CaLaPrZn (I4/mmm)

CaLaPrZn was built from CaLa2Zn (P4/mmm) by replacing 50% of the La by Pr in an ordered pattern.

The geometry is from PBEsol (VASP, 500 eV cutoff) under symmetry constraints. Single-point runs followed with the hybrid HSE06 (our DFT code).

Computing times, on virtual CPUs of a shared AMD EPYC server
Method | k-points | One run
PBEsol (VASP) | 7×7×7 | not given
HISS (our DFT code) | 6×6×6 | 17 min on 16 CPUs
HSE06 (our DFT code) | 6×6×6 | 15 min on 16 CPUs
One run is the wall time to compute the 8-atom cell from scratch, at fixed geometry with those k-points, plus any analysis of its bands, orbitals and charges, which differs between methods.

PBEsol: Without U the 4f levels lie too near the Fermi level. HSE06: An open 4f shell can settle in one of several states, which need not be the lowest. HSE06 tends to make a metal's bands too wide and its moments too large, so a GGA is often nearer to measurement. The density of states is a broadened average over interpolated bands, and can be 20% or more from the value at the Fermi level itself. The spins were started parallel, and another order may lie lower.

Formation energy (eV/atom): PBEsol gives −0.035
Spin moment per atom (μB): PBEsol gives 0.70, HSE06 gives 0.58
Volume per atom (Å³): PBEsol gives 30.82
Density of states within 0.4 eV of E_F (states/eV per atom): HSE06 gives 0.78

It has no band gap in PBEsol. It has none in HISS or HSE06 either. All-electron PBEsol in the program FLEUR disagrees on the density of states within 0.4 eV of E_F, giving 3.10 states/eV per atom. PBEsol+SOC in the program VASP disagrees on the density of states within 0.4 eV of E_F, giving 2.52 states/eV per atom. rVV10+U in our DFT code has no result, as its electronic state failed the program's own checks. OFR2 in the program VASP has no result, as it failed a test of convergence.

At 0 K, the machine-learned potential MACE-MPA-0 finds no imaginary vibration in a supercell of 32 atoms.

{"space_group": "I4/mmm (No. 139)", "abc_angstrom": [5.373, 5.373, 17.086], "angles": [90, 90, 90], "sites": [["Ca", "4c", 0, 0.5, 0], ["Zn", "4d", 0, 0.5, 0.25], ["Pr", "4e", 0, 0, 0.1631], ["La", "4e", 0, 0, 0.3426]]}